Relaxed structures: Ge4SSe2Te

Superlattices of Ge4SSe2Te and Sn4SSe2Te were built with (001) interfaces. Each has n planes of Ge and then n of Sn, and n was varied. Indices refer to the conventional cell of the ordered crystal (Pm). Each stands free: its atoms and lattice relaxed, so the two kinds of layer share one in-plane lattice. The two pure crystals are given unstrained, in the same structure.

Sn2Ge2SSe2Te (Pm), 2 + 2 superlattice, relaxed in rev-vdW-DF2 (VASP):
{"group": "Pm", "cell": {"a": 4.645, "b": 4.04, "c": 11.25, "beta": 90.54}, "sites": [["Ge", "1a", 0.1231, 0, 0.1209], ["Ge", "1b", 0.6384, 0.5, 0.3695], ["S", "1a", 0.4819, 0, 0.8587], ["Se", "1a", 0.9972, 0, 0.3429], ["Se", "1b", 0.4819, 0.5, 0.1451], ["Sn", "1a", 0.4441, 0, 0.6238], ["Sn", "1b", 0.8499, 0.5, 0.9009], ["Te", "1b", 0.9834, 0.5, 0.6382]]}

Sn2Ge2SSe2Te (Pm), 4 + 4 superlattice, relaxed in rev-vdW-DF2 (VASP):
{"group": "Pm", "cell": {"a": 4.581, "b": 4.052, "c": 22.658, "beta": 90.24}, "sites": [["Ge", "1a", 0.1212, 0, 0.0649], ["Ge", "1a", 0.4241, 0, 0.3189], ["Ge", "1b", 0.6295, 0.5, 0.1877], ["Ge", "1b", 0.8307, 0.5, 0.4395], ["S", "1a", 0.4818, 0, 0.9342], ["S", "1a", 0.5042, 0, 0.424], ["Se", "1a", 0.0186, 0, 0.6689], ["Se", "1a", 0.9957, 0, 0.1753], ["Se", "1b", 0.485, 0.5, 0.0762], ["Se", "1b", 0.5081, 0.5, 0.563], ["Sn", "1a", 0.0964, 0, 0.5476], ["Sn", "1a", 0.4503, 0, 0.8178], ["Sn", "1b", 0.6069, 0.5, 0.6857], ["Sn", "1b", 0.8556, 0.5, 0.9539], ["Te", "1b", 0.007, 0.5, 0.3199], ["Te", "1b", 0.9851, 0.5, 0.8227]]}

Sn4SSe2Te (Pm), relaxed in rev-vdW-DF2 (VASP) (doubtful):
{"group": "Pm", "cell": {"a": 4.594, "b": 4.212, "c": 11.681, "beta": 90.11}, "sites": [["S", "1a", 0.5181, 0, 0.8578], ["Se", "1a", 0.9829, 0, 0.3477], ["Se", "1b", 0.4921, 0.5, 0.1384], ["Sn", "1a", 0.5565, 0, 0.6331], ["Sn", "1a", 0.8935, 0, 0.114], ["Sn", "1b", 0.1562, 0.5, 0.8931], ["Sn", "1b", 0.3867, 0.5, 0.3757], ["Te", "1b", 0.014, 0.5, 0.6402]]}
